Relaxed structures: SiO2

In SiO2, every Si atom was replaced by C, Ge or Sn. Each began in the structure of SiO2, and the atoms and the lattice relaxed within its symmetry.

SiO2 (C2/m), relaxed in HSE06:
{"group": "C2/m", "cell": {"a": 10.409, "b": 15.128, "c": 8.955, "beta": 105.43}, "sites": [["O", "4e", 0.25, 0.25, 0], ["O", "4g", 0, 0.2757, 0], ["O", "4i", 0.1199, 0, 0.2703], ["O", "4i", 0.239, 0, 0.7054], ["O", "8j", 0.0573, 0.121, 0.7093], ["O", "8j", 0.1523, 0.1635, 0.1956], ["O", "8j", 0.1814, 0.1223, 0.4879], ["O", "8j", 0.1895, 0.3356, 0.2282], ["Si", "8j", 0.0991, 0.1018, 0.3115], ["Si", "8j", 0.1479, 0.2561, 0.1052], ["Si", "8j", 0.1969, 0.1019, 0.6687]]}

SiO2 (C2/m), relaxed in PBEsol:
{"group": "C2/m", "cell": {"a": 10.47, "b": 15.156, "c": 8.973, "beta": 105.54}, "sites": [["O", "4e", 0.25, 0.25, 0], ["O", "4g", 0, 0.2756, 0], ["O", "4i", 0.1182, 0, 0.2697], ["O", "4i", 0.2378, 0, 0.7063], ["O", "8j", 0.0584, 0.123, 0.7133], ["O", "8j", 0.1539, 0.1628, 0.1955], ["O", "8j", 0.1796, 0.1231, 0.4881], ["O", "8j", 0.1882, 0.3359, 0.2285], ["Si", "8j", 0.0979, 0.1022, 0.3111], ["Si", "8j", 0.1479, 0.2559, 0.1053], ["Si", "8j", 0.1961, 0.1023, 0.6695]]}

SiO2 (C2/m), relaxed in r2SCAN+rVV10:
{"group": "C2/m", "cell": {"a": 10.453, "b": 15.046, "c": 8.925, "beta": 105.62}, "sites": [["O", "4e", 0.25, 0.25, 0], ["O", "4g", 0, 0.2744, 0], ["O", "4i", 0.1137, 0, 0.2715], ["O", "4i", 0.2327, 0, 0.7054], ["O", "8j", 0.059, 0.1261, 0.7158], ["O", "8j", 0.1549, 0.1623, 0.1953], ["O", "8j", 0.177, 0.1239, 0.4883], ["O", "8j", 0.1876, 0.336, 0.2281], ["Si", "8j", 0.0966, 0.1031, 0.3106], ["Si", "8j", 0.148, 0.2556, 0.1048], ["Si", "8j", 0.1951, 0.1033, 0.6703]]}

CO2 (C2/m), unstable to distortion according to a learned potential, relaxed in HSE06:
{"group": "C2/m", "cell": {"a": 8.7, "b": 11.914, "c": 7.229, "beta": 105.03}, "sites": [["C", "8j", 0.074, 0.1037, 0.3018], ["C", "8j", 0.1414, 0.2564, 0.1041], ["C", "8j", 0.1957, 0.1074, 0.653], ["O", "4e", 0.25, 0.25, 0], ["O", "4g", 0, 0.3054, 0], ["O", "4i", 0.0292, 0, 0.2334], ["O", "4i", 0.2329, 0, 0.7348], ["O", "8j", 0.0607, 0.1595, 0.6806], ["O", "8j", 0.1286, 0.1465, 0.154], ["O", "8j", 0.1779, 0.3244, 0.2672], ["O", "8j", 0.1996, 0.1078, 0.462]]}

CO2 (C2/m), unstable to distortion according to a learned potential, relaxed in PBEsol:
{"group": "C2/m", "cell": {"a": 8.756, "b": 11.944, "c": 7.252, "beta": 105.09}, "sites": [["C", "8j", 0.0727, 0.1036, 0.301], ["C", "8j", 0.1412, 0.2562, 0.1039], ["C", "8j", 0.1959, 0.1078, 0.6525], ["O", "4e", 0.25, 0.25, 0], ["O", "4g", 0, 0.3065, 0], ["O", "4i", 0.0255, 0, 0.2325], ["O", "4i", 0.2345, 0, 0.7355], ["O", "8j", 0.0613, 0.1608, 0.6808], ["O", "8j", 0.1273, 0.1456, 0.1517], ["O", "8j", 0.1777, 0.3234, 0.2691], ["O", "8j", 0.1995, 0.1075, 0.4605]]}

CO2 (C2/m), unstable to distortion according to a learned potential, relaxed in r2SCAN:
{"group": "C2/m", "cell": {"a": 8.744, "b": 11.911, "c": 7.238, "beta": 105.0}, "sites": [["C", "8j", 0.0724, 0.1038, 0.3009], ["C", "8j", 0.1409, 0.256, 0.1038], ["C", "8j", 0.1964, 0.1082, 0.6524], ["O", "4e", 0.25, 0.25, 0], ["O", "4g", 0, 0.3065, 0], ["O", "4i", 0.0248, 0, 0.2341], ["O", "4i", 0.236, 0, 0.7353], ["O", "8j", 0.0616, 0.1611, 0.6813], ["O", "8j", 0.1268, 0.1453, 0.151], ["O", "8j", 0.1776, 0.3227, 0.2698], ["O", "8j", 0.1993, 0.1081, 0.4601]]}

CO2 (C2/m), unstable to distortion according to a learned potential, relaxed in r2SCAN+rVV10:
{"group": "C2/m", "cell": {"a": 8.728, "b": 11.866, "c": 7.218, "beta": 104.94}, "sites": [["C", "8j", 0.0717, 0.104, 0.3004], ["C", "8j", 0.1406, 0.2559, 0.1037], ["C", "8j", 0.1971, 0.1085, 0.6518], ["O", "4e", 0.25, 0.25, 0], ["O", "4g", 0, 0.3072, 0], ["O", "4i", 0.0225, 0, 0.2345], ["O", "4i", 0.2377, 0, 0.7352], ["O", "8j", 0.0621, 0.1619, 0.6811], ["O", "8j", 0.1257, 0.1447, 0.1494], ["O", "8j", 0.1772, 0.3217, 0.2712], ["O", "8j", 0.1994, 0.1082, 0.4589]]}

GeO2 (C2/m), unstable to distortion according to a learned potential, relaxed in HSE06:
{"group": "C2/m", "cell": {"a": 11.125, "b": 15.625, "c": 9.383, "beta": 105.25}, "sites": [["Ge", "8j", 0.0856, 0.104, 0.307], ["Ge", "8j", 0.1446, 0.2578, 0.1042], ["Ge", "8j", 0.1935, 0.1046, 0.6613], ["O", "4e", 0.25, 0.25, 0], ["O", "4g", 0, 0.2911, 0], ["O", "4i", 0.0582, 0, 0.2436], ["O", "4i", 0.2139, 0, 0.7275], ["O", "8j", 0.0555, 0.1491, 0.6831], ["O", "8j", 0.1425, 0.1557, 0.1762], ["O", "8j", 0.1828, 0.3336, 0.2438], ["O", "8j", 0.1962, 0.108, 0.4767]]}

GeO2 (C2/m), unstable to distortion according to a learned potential, relaxed in PBEsol:
{"group": "C2/m", "cell": {"a": 11.146, "b": 15.449, "c": 9.3, "beta": 105.14}, "sites": [["Ge", "8j", 0.0787, 0.1045, 0.3035], ["Ge", "8j", 0.1423, 0.2583, 0.1034], ["Ge", "8j", 0.1949, 0.1053, 0.6569], ["O", "4e", 0.25, 0.25, 0], ["O", "4g", 0, 0.2996, 0], ["O", "4i", 0.0383, 0, 0.2389], ["O", "4i", 0.2203, 0, 0.7305], ["O", "8j", 0.0584, 0.1548, 0.6789], ["O", "8j", 0.1324, 0.1518, 0.1627], ["O", "8j", 0.1802, 0.3298, 0.2543], ["O", "8j", 0.198, 0.1062, 0.469]]}

GeO2 (C2/m), unstable to distortion according to a learned potential, relaxed in r2SCAN:
{"group": "C2/m", "cell": {"a": 11.146, "b": 15.507, "c": 9.306, "beta": 105.24}, "sites": [["Ge", "8j", 0.081, 0.1043, 0.3039], ["Ge", "8j", 0.1433, 0.2581, 0.1033], ["Ge", "8j", 0.1941, 0.1051, 0.6591], ["O", "4e", 0.25, 0.25, 0], ["O", "4g", 0, 0.2955, 0], ["O", "4i", 0.0469, 0, 0.2402], ["O", "4i", 0.2168, 0, 0.7286], ["O", "8j", 0.0577, 0.1521, 0.6825], ["O", "8j", 0.1363, 0.1537, 0.1681], ["O", "8j", 0.182, 0.3313, 0.2495], ["O", "8j", 0.1955, 0.1071, 0.4721]]}

GeO2 (C2/m), unstable to distortion according to a learned potential, relaxed in r2SCAN+rVV10:
{"group": "C2/m", "cell": {"a": 11.126, "b": 15.339, "c": 9.228, "beta": 105.02}, "sites": [["Ge", "8j", 0.0763, 0.1052, 0.3007], ["Ge", "8j", 0.1414, 0.2589, 0.102], ["Ge", "8j", 0.1958, 0.1062, 0.6548], ["O", "4e", 0.25, 0.25, 0], ["O", "4g", 0, 0.3011, 0], ["O", "4i", 0.0362, 0, 0.2402], ["O", "4i", 0.2208, 0, 0.7251], ["O", "8j", 0.0601, 0.1547, 0.6798], ["O", "8j", 0.1272, 0.1522, 0.1578], ["O", "8j", 0.1809, 0.3283, 0.2559], ["O", "8j", 0.1954, 0.1079, 0.4657]]}
